Relaxed structures: Ag5Se2Cl

Biaxial strain was applied to Ag5Se2Cl in the (001) plane. Positive strain is tensile. Indices refer to the conventional cell of the ordered crystal (C2/m). The atoms and the rest of the lattice relaxed, so that the only stress is the imposed one.

Ag5Se2Cl (C2/m), unstable to distortion according to a learned potential, relaxed in PBEsol (VASP) (doubtful: it relaxed to a cell whose proportions differ from the given one's by over 8%):
{"group": "C2/m", "cell": {"a": 7.012, "b": 6.998, "c": 7.341, "beta": 116.54}, "sites": [["Ag", "2a", 0, 0, 0], ["Ag", "8j", 0.1439, 0.2094, 0.738], ["Cl", "2b", 0, 0.5, 0], ["Se", "4i", 0.21, 0, 0.381]]}

Ag5Se2Cl (C2/m), unstable to distortion according to a learned potential, relaxed in r2SCAN (VASP):
{"group": "C2/m", "cell": {"a": 7.108, "b": 7.087, "c": 7.621, "beta": 116.2}, "sites": [["Ag", "2a", 0, 0, 0], ["Ag", "8j", 0.1431, 0.2119, 0.7364], ["Cl", "2b", 0, 0.5, 0], ["Se", "4i", 0.1998, 0, 0.3693]]}

Ag5Se2Cl (C2/m), +0.8% biaxial strain in the (001) plane, relaxed in HSE06 (VASP):
{"group": "C2/m", "cell": {"a": 7.082, "b": 7.224, "c": 7.95, "beta": 116.27}, "sites": [["Ag", "2a", 0, 0, 0], ["Ag", "8j", 0.0779, 0.2865, 0.7335], ["Cl", "2b", 0, 0.5, 0], ["Se", "4i", 0.1751, 0, 0.356]]}

Ag5Se2Cl (C2/m), +0.8% biaxial strain in the (001) plane, relaxed in PBEsol (VASP) (doubtful: it relaxed to a cell whose proportions differ from the given one's by over 8%):
{"group": "C2/m", "cell": {"a": 7.068, "b": 7.054, "c": 7.277, "beta": 116.95}, "sites": [["Ag", "2a", 0, 0, 0], ["Ag", "8j", 0.1435, 0.2088, 0.7365], ["Cl", "2b", 0, 0.5, 0], ["Se", "4i", 0.2114, 0, 0.3832]]}

Ag5Se2Cl (C2/m), +0.8% biaxial strain in the (001) plane, relaxed in r2SCAN (VASP):
{"group": "C2/m", "cell": {"a": 7.165, "b": 7.142, "c": 7.568, "beta": 116.7}, "sites": [["Ag", "2a", 0, 0, 0], ["Ag", "8j", 0.1426, 0.2117, 0.7343], ["Cl", "2b", 0, 0.5, 0], ["Se", "4i", 0.2006, 0, 0.3712]]}

Ag5Se2Cl (C2/m), +1.6% biaxial strain in the (001) plane, relaxed in HSE06 (VASP):
{"group": "C2/m", "cell": {"a": 7.139, "b": 7.281, "c": 7.877, "beta": 116.43}, "sites": [["Ag", "2a", 0, 0, 0], ["Ag", "8j", 0.0724, 0.2877, 0.7293], ["Cl", "2b", 0, 0.5, 0], ["Se", "4i", 0.1778, 0, 0.358]]}

Ag5Se2Cl (C2/m), +1.6% biaxial strain in the (001) plane, relaxed in PBEsol (VASP) (doubtful: it relaxed to a cell whose proportions differ from the given one's by over 8%):
{"group": "C2/m", "cell": {"a": 7.124, "b": 7.11, "c": 7.215, "beta": 117.31}, "sites": [["Ag", "2a", 0, 0, 0], ["Ag", "8j", 0.1436, 0.2085, 0.7357], ["Cl", "2b", 0, 0.5, 0], ["Se", "4i", 0.2126, 0, 0.3854]]}

Ag5Se2Cl (C2/m), +1.6% biaxial strain in the (001) plane, relaxed in r2SCAN (VASP):
{"group": "C2/m", "cell": {"a": 7.222, "b": 7.198, "c": 7.515, "beta": 117.19}, "sites": [["Ag", "2a", 0, 0, 0], ["Ag", "8j", 0.1426, 0.2115, 0.7327], ["Cl", "2b", 0, 0.5, 0], ["Se", "4i", 0.2012, 0, 0.3734]]}

Ag5Se2Cl (C2/m), +2.4% biaxial strain in the (001) plane, relaxed in HSE06 (VASP):
{"group": "C2/m", "cell": {"a": 7.197, "b": 7.338, "c": 7.807, "beta": 116.48}, "sites": [["Ag", "2a", 0, 0, 0], ["Ag", "8j", 0.0666, 0.2885, 0.7254], ["Cl", "2b", 0, 0.5, 0], ["Se", "4i", 0.181, 0, 0.3598]]}

Ag5Se2Cl (C2/m), +2.4% biaxial strain in the (001) plane, relaxed in PBEsol (VASP) (doubtful: it relaxed to a cell whose proportions differ from the given one's by over 8%):
{"group": "C2/m", "cell": {"a": 7.18, "b": 7.165, "c": 7.153, "beta": 117.61}, "sites": [["Ag", "2a", 0, 0, 0], ["Ag", "8j", 0.144, 0.2081, 0.7353], ["Cl", "2b", 0, 0.5, 0], ["Se", "4i", 0.2137, 0, 0.3877]]}

Ag5Se2Cl (C2/m), +2.4% biaxial strain in the (001) plane, relaxed in r2SCAN (VASP):
{"group": "C2/m", "cell": {"a": 7.278, "b": 7.255, "c": 7.47, "beta": 117.66}, "sites": [["Ag", "2a", 0, 0, 0], ["Ag", "8j", 0.1429, 0.2114, 0.7313], ["Cl", "2b", 0, 0.5, 0], ["Se", "4i", 0.2015, 0, 0.3755]]}

Ag5Se2Cl (C2/m), +2.4% biaxial strain in the (001) plane, other dimensions held, relaxed in HSE06 (VASP):
{"group": "C2/m", "cell": {"a": 7.194, "b": 7.338, "c": 8.068, "beta": 116.41}, "sites": [["Ag", "2a", 0, 0, 0], ["Ag", "8j", 0.1661, 0.2113, 0.7299], ["Cl", "2b", 0, 0.5, 0], ["Se", "4i", 0.1672, 0, 0.3497]]}

Ag5Se2Cl (C2/m), +2.4% biaxial strain in the (001) plane, other dimensions held, relaxed in PBEsol (VASP) (doubtful: it relaxed to a cell whose proportions differ from the given one's by over 8%):
{"group": "C2/m", "cell": {"a": 7.18, "b": 7.165, "c": 7.376, "beta": 117.09}, "sites": [["Ag", "2a", 0, 0, 0], ["Ag", "8j", 0.1466, 0.2055, 0.7321], ["Cl", "2b", 0, 0.5, 0], ["Se", "4i", 0.2061, 0, 0.3774]]}

Ag5Se2Cl (C2/m), +2.4% biaxial strain in the (001) plane, other dimensions held, relaxed in r2SCAN (VASP):
{"group": "C2/m", "cell": {"a": 7.279, "b": 7.255, "c": 7.668, "beta": 116.8}, "sites": [["Ag", "2a", 0, 0, 0], ["Ag", "8j", 0.1468, 0.2091, 0.7297], ["Cl", "2b", 0, 0.5, 0], ["Se", "4i", 0.1935, 0, 0.3658]]}
